Computed properties of PdAu2In (Fm-3m)

PdAu2In was derived from PdAu2In (P4/mmm) by relaxing it anew from a structure of space group Fm-3m.

Our DFT code relaxed the cell in r2SCAN, with our DFT code's soft PAW datasets, plane waves to 500 eV, Gaussian smearing of 0.1 eV. A copy was also relaxed with the hybrid HSE06 (our DFT code), PBEsol (our DFT code) and the machine-learned potential PET-OMAD-S.

Computing times, on virtual CPUs of a shared AMD EPYC server
Method | k-points | One run
r2SCAN (our DFT code) | 10×10×10 | 25 s on 1 CPU
r2SCAN (GPAW) | 10×10×10 | not given
PBEsol (our DFT code) | 10×10×10 | 15 s on 1 CPU
LAK (VASP) | 10×10×10 | not given
r2SCAN-L (VASP) | 10×10×10 | not given
HSE06 (our DFT code) | 8×8×8 | 33 s on 4 CPUs
PET-OMAD-S | n/a | under 1 s on 1 CPU
PBEsol+DMFT (w2dynamics) | 14×14×14 | not given
One run is the wall time to compute the 4-atom cell from scratch, at fixed geometry with those k-points, plus any analysis of its bands, orbitals and charges, which differs between methods. DMFT's k-points and times are for primitive cells, which can have fewer atoms, and one run covers its bands and all the iterations of its loop.

A machine-learned potential finds that this structure, once disturbed, distorts and gains at least 56 meV per atom. The Fermi velocity is from interpolated bands, which at times puts it 10 to 20% too low. HSE06 tends to make a metal's bands too wide and its moments too large, so a GGA is often nearer to measurement. The density of states is a broadened average over interpolated bands, and can be 20% or more from the value at the Fermi level itself.

The crystal is cubic, Fm-3m (No. 225), with a = 6.551 Å. Its sites are Pd 4a (0, 0, 0); In 4b (0, 0, 1/2); Au 8c (1/4, 1/4, 1/4).

At 0 K, PBEsol finds almost no stiffness against one strain. In r2SCAN another structure, of space group P4/mmm, lies 58 meV/atom lower.

Property | Method and value
Formation energy (eV/atom) | r2SCAN gives −0.252, HSE06 gives −0.309, PBEsol gives −0.229, PET-OMAD-S gives −0.216
Volume per atom (Å³) | r2SCAN gives 17.57, HSE06 gives 17.55, PBEsol gives 17.14, PET-OMAD-S gives 17.07
Density of states at E_F (states/eV per atom) | r2SCAN gives 0.32, HSE06 gives 0.28, PBEsol gives 0.33
Highest phonon at Γ (cm⁻¹) | HSE06 gives 145, PBEsol gives 149, PET-OMAD-S gives 150
Mean Fermi velocity (10⁵ m/s) | r2SCAN gives 12.1, HSE06 gives 14.0, PBEsol gives 11.6

It has no band gap in r2SCAN. It has none in HSE06 either. LAK in the program VASP disagrees on the volume per atom, giving 19.08 Å³. Dynamical mean-field theory (PBEsol+DMFT in w2dynamics; U = 5.1 eV and J = 0.7 eV on Pd d) describes the paramagnet at 600 K. Such results depend on U and J. The paramagnet is a Fermi liquid. It has a mass enhancement of 1.0 and no large unscreened d moment.